InBi3Te3 (R3m)

The starting structure is that of Bi4Te3 (R-3m), with 1/4 of the Bi replaced by In in one ordered arrangement.

How was it computed?
We optimised the atoms and lattice with plane-wave PBE+D3(BJ) in VASP, keeping the symmetry.

Computing times, on virtual CPUs of a shared server
Method | k-points | One run
PBE+D3(BJ) (VASP) | 11×11×11 | 3.7 min on 6 CPUs
One run is the wall time to compute the 7-atom cell from scratch, at fixed geometry with those k-points, plus any analysis of its bands, orbitals and charges, which differs between methods.

A machine-learned potential finds that this structure, once disturbed, distorts and gains at least 12 meV per atom. The density of states is a broadened average over interpolated bands, and can be 20% or more from the value at the Fermi level itself. A review of the runs doubts the density of states, as the average over energy may be far from the value at the Fermi level itself, and can even change the other way.

Where are the atoms?
data_InBi3Te3
_symmetry_space_group_name_H-M 'R3m'
_symmetry_Int_Tables_number 160
_cell_length_a 4.31
_cell_length_b 4.31
_cell_length_c 41.94
_cell_angle_alpha 90
_cell_angle_beta 90
_cell_angle_gamma 120
loop_
_atom_site_label
_atom_site_fract_x
_atom_site_fract_y
_atom_site_fract_z
In1 0 0 0.1441
Te1 0 0 0.0021
Te2 0 0 0.5737
Te3 0 0 0.4286
Bi1 0 0 0.2842
Bi2 0 0 0.7162
Bi3 0 0 0.8511

What does the calculation predict?
Method | Formation energy (eV/atom) | Volume per atom (Å³) | Density of states at E_F (states/eV per atom)
PBE+D3(BJ) | −0.094 | 32.13 | 0.52

It has no band gap in PBE+D3(BJ). Local-orbital optB88-vdW in the program SIESTA disagrees on the volume per atom, giving 35.22 Å³.